Relaxed structures: NbCrSe2

Biaxial strain was applied to NbCrSe2 in the (10-10) plane. Positive strain is tensile. Indices refer to the conventional cell of the ordered crystal (P-6m2). The atoms and the rest of the lattice relaxed, so that the only stress is the imposed one.

NbCrSe2 (P-6m2), spin-polarized, not the ground state, relaxed in PBEsol (GPAW):
{"group": "P-6m2", "cell": {"a": 3.374, "c": 8.253}, "sites": [["Cr", "1e", "2/3", "1/3", 0], ["Nb", "1b", 0, 0, 0.5], ["Se", "2i", "2/3", "1/3", 0.2969]]}

NbCrSe2 (P-6m2), -2% biaxial strain in the (10-10) plane, spin-polarized, not the ground state, relaxed in PBEsol (GPAW):
{"group": "Amm2", "cell": {"a": 8.088, "b": 3.307, "c": 5.912}, "sites": [["Cr", "2a", 0, 0, 0.6637], ["Nb", "2b", 0.5, 0, 0.9992], ["Se", "4c", 0.2956, 0, 0.6685]]}

NbCrSe2 (P-6m2), -1% biaxial strain in the (10-10) plane, spin-polarized, not the ground state, relaxed in PBEsol (GPAW):
{"group": "Amm2", "cell": {"a": 8.171, "b": 3.34, "c": 5.876}, "sites": [["Cr", "2a", 0, 0, 0.6658], ["Nb", "2b", 0.5, 0, 0.9994], ["Se", "4c", 0.2962, 0, 0.6674]]}

NbCrSe2 (P-6m2), +1% biaxial strain in the (10-10) plane, spin-polarized, not the ground state, relaxed in PBEsol (GPAW):
{"group": "Amm2", "cell": {"a": 8.336, "b": 3.408, "c": 5.816}, "sites": [["Cr", "2a", 0, 0, 0.3327], ["Nb", "2b", 0.5, 0, 0.9994], ["Se", "4c", 0.2978, 0, 0.3339]]}

NbCrSe2 (P-6m2), +2% biaxial strain in the (10-10) plane, spin-polarized, not the ground state, relaxed in PBEsol (GPAW):
{"group": "Amm2", "cell": {"a": 8.418, "b": 3.442, "c": 5.789}, "sites": [["Cr", "2a", 0, 0, 0.3323], ["Nb", "2b", 0.5, 0, 0.9988], ["Se", "4c", 0.2989, 0, 0.3345]]}

NbCrSe2 (P-6m2), +2% biaxial strain in the (10-10) plane, other dimensions held, spin-polarized, not the ground state, relaxed in PBEsol (GPAW):
{"group": "Amm2", "cell": {"a": 8.418, "b": 3.442, "c": 5.844}, "sites": [["Cr", "2a", 0, 0, 0.3326], ["Nb", "2b", 0.5, 0, 0.9992], ["Se", "4c", 0.2995, 0, 0.3341]]}
